Relaxed structures: BiSbSeTe2

The amount of As in BiSbSeTe2 was varied, by putting it in place of one Te atom (next to 2 Bi and 1 Sb) in cells of 20 and 10 atoms. In each cell the atoms and the lattice relaxed.

BiSbSeTe2 (P21/m), relaxed in PBE+D3(BJ) (VASP):
{"group": "P2_1/m", "cell": {"a": 7.357, "b": 4.243, "c": 10.154, "beta": 103.91}, "sites": [["Bi", "2e", 0.1426, 0.25, 0.6786], ["Sb", "2e", 0.3533, 0.25, 0.3133], ["Se", "2e", 0.2555, 0.75, 0.4969], ["Te", "2e", 0.0309, 0.75, 0.8608], ["Te", "2e", 0.4574, 0.75, 0.1382]]}

BiSbSeTe2 (P21/m), relaxed in PBE+D3 (CP2K):
{"group": "P2_1/m", "cell": {"a": 7.427, "b": 4.285, "c": 10.391, "beta": 103.69}, "sites": [["Bi", "2e", 0.1409, 0.25, 0.6751], ["Sb", "2e", 0.3529, 0.25, 0.3153], ["Se", "2e", 0.2528, 0.75, 0.4975], ["Te", "2e", 0.0289, 0.75, 0.8534], ["Te", "2e", 0.4604, 0.75, 0.1462]]}

As substituting for Te (next to 2 Bi and 1 Sb) in BiSbSeTe2 (P21/m), 12.5% As, relaxed in PBE+D3(BJ) (VASP):
20
Lattice="0 -8.3999 0 7.2677 -4.2 0.0177 -2.3986 4.2 9.7655" pbc="T T T"
Te 6.742 -11.602 1.275
Te 2.955 -9.45 1.254
Te 6.742 -7.298 1.275
Te 2.988 -5.25 1.316
Bi 5.465 -9.45 3.018
Sb 1.801 -7.38 3.074
Sb 1.801 -3.12 3.074
Bi 5.478 -5.25 3.165
Se 0.662 -5.25 4.822
Se 0.674 -1.05 4.816
Se 4.199 -7.368 4.907
Se 4.199 -3.132 4.907
Sb 3.051 -5.25 6.708
Bi -0.649 -3.246 6.753
Bi -0.649 1.146 6.753
Sb 3.173 -1.05 6.868
As -1.845 3.15 8.386
Te 1.882 -3.165 8.5
Te -1.861 -1.05 8.46
Te 1.882 1.065 8.5

As substituting for Te (next to 2 Bi and 1 Sb) in BiSbSeTe2 (P21/m), 12.5% As, relaxed in PBE+D3 (CP2K):
20
Lattice="0 -8.5064 0 7.3542 -4.2532 0.021 -2.423 4.2532 9.8579" pbc="T T T"
Te 6.812 -11.736 1.331
Te 3.007 -9.57 1.314
Te 6.812 -7.404 1.331
Te 3.026 -5.316 1.369
Bi 5.535 -9.57 3.082
Sb 1.818 -7.475 3.106
Sb 1.818 -3.158 3.106
Bi 5.548 -5.316 3.203
Se 0.658 -5.316 4.88
Se 0.661 -1.063 4.851
Se 4.269 -7.457 4.953
Se 4.269 -3.176 4.953
Sb 3.094 -5.316 6.782
Bi -0.658 -3.288 6.799
Bi -0.658 1.161 6.799
Sb 3.222 -1.063 6.925
As -1.857 3.19 8.413
Te 1.904 -3.205 8.543
Te -1.873 -1.063 8.507
Te 1.904 1.078 8.543

As substituting for Te (next to 2 Bi and 1 Sb) in BiSbSeTe2 (P21/m), 25% As, relaxed in PBE+D3(BJ) (VASP):
10
Lattice="0 -4.1844 0 -7.187 0 -0.0963 2.27 0 -9.6513" pbc="T T T"
Te 1.83 -3.138 -8.501
Te -1.951 -1.046 -8.48
Sb -3.116 -3.138 -6.661
Bi 0.538 -1.046 -6.681
Se -4.228 -1.046 -4.987
Se -0.718 -3.138 -4.865
Bi -5.531 -3.138 -2.957
Sb -1.705 -1.046 -2.923
As -6.701 -1.046 -1.424
Te -3.001 -3.138 -1.258

As substituting for Te (next to 2 Bi and 1 Sb) in BiSbSeTe2 (P21/m), 25% As, relaxed in r2SCAN+D3(BJ) (GPAW):
10
Lattice="0 -4.1688 0 -7.225 0 -0.0908 2.2932 0 -9.932" pbc="T T T"
Te 1.841 -3.127 -8.616
Te -1.931 -1.042 -8.625
Sb -3.13 -3.127 -6.851
Bi 0.553 -1.042 -6.808
Se -4.253 -1.042 -5.168
Se -0.699 -3.127 -4.983
Bi -5.574 -3.127 -3.085
Sb -1.711 -1.042 -3.015
As -6.742 -1.042 -1.581
Te -3.014 -3.127 -1.382

As substituting for Te (next to 2 Bi and 1 Sb) in BiSbSeTe2 (P21/m), 25% As, relaxed in PBE+D3 (CP2K):
10
Lattice="0 -4.2405 0 -7.2859 0 -0.1097 2.2838 0 -9.6813" pbc="T T T"
Te 1.832 -3.18 -8.508
Te -1.965 -1.06 -8.484
Sb -3.176 -3.18 -6.707
Bi 0.545 -1.06 -6.679
Se -4.316 -1.06 -5.009
Se -0.718 -3.18 -4.886
Bi -5.624 -3.18 -2.994
Sb -1.731 -1.06 -2.927
As -6.798 -1.06 -1.471
Te -3.059 -3.18 -1.291
